Hg4As3P5 (P1)

This crystal was built from CdP2 (Pna21) by replacing 37.5% of the P by As in an ordered pattern, then replacing Cd by Hg.

How was it computed?
We optimised the atoms and lattice with plane-wave HSE06 in VASP. For comparison we relaxed it with r2SCAN (VASP) and the machine-learned potential PET-OMat-S+D3(BJ).

Computing times, on virtual CPUs of a shared Intel Xeon server
Method | k-points | One run
HSE06 (VASP) | 2×3×3 | 5.7 min on 6 CPUs
r2SCAN (VASP) | 3×5×5 | 3.3 min on 6 CPUs
LAK (VASP) | 3×5×5 | 12 min on 1 CPU
LMBJ (VASP) | 3×5×5 | 51 min on 1 CPU
PET-OMat-S+D3(BJ) | n/a | under 1 s on 1 CPU
One run is the wall time to compute the 12-atom cell from scratch, at fixed geometry with those k-points, plus any analysis of its bands, orbitals and charges, which differs between methods. Semilocal runs correct the energies, forces and stresses of HSE06 (VASP) for a coarse k-mesh, and a single run's time leaves them out.

Spin-orbit coupling is left out of the properties listed below, though the crystal holds Hg. The formation energy's elemental references include orthorhombic P. The HSE06 k-mesh is coarse, which can put its gap about 0.05 eV off.

Where are the atoms?
Triclinic, P1 (No. 1), with a = 5.315 Å, b = 5.551 Å, c = 10.044 Å, α = 89.6°, β = 89.9°, γ = 90.0°
P (0.846, 0.265, 0.9933), (0.348, 0.734, 0.0074), (0.340, 0.772, 0.5073), (0.158, 0.056, 0.6206), (0.641, 0.930, 0.3813)
As (0.844, 0.232, 0.4916), (0.659, 0.570, 0.8735), (0.160, 0.429, 0.1262)
Hg (0.020, 0.907, 0.8479), (0.518, 0.089, 0.1540), (0.484, 0.388, 0.6526), (0.996, 0.629, 0.3443)

What does the calculation predict?
Band gap (eV): HSE06 gives 1.49, r2SCAN gives 1.04
Formation energy (eV/atom): HSE06 gives 0.002, r2SCAN gives 0.035, PET-OMat-S+D3(BJ) gives 0.135
Volume per atom (Å³): HSE06 gives 24.69, r2SCAN gives 24.75, PET-OMat-S+D3(BJ) gives 24.62
Bulk modulus (GPa): PET-OMat-S+D3(BJ) gives 53

In HSE06 the gap is indirect.

What is known of its stability?
At 0 K, PET-OMat-S+D3(BJ) finds no imaginary vibration in a supercell of 48 atoms.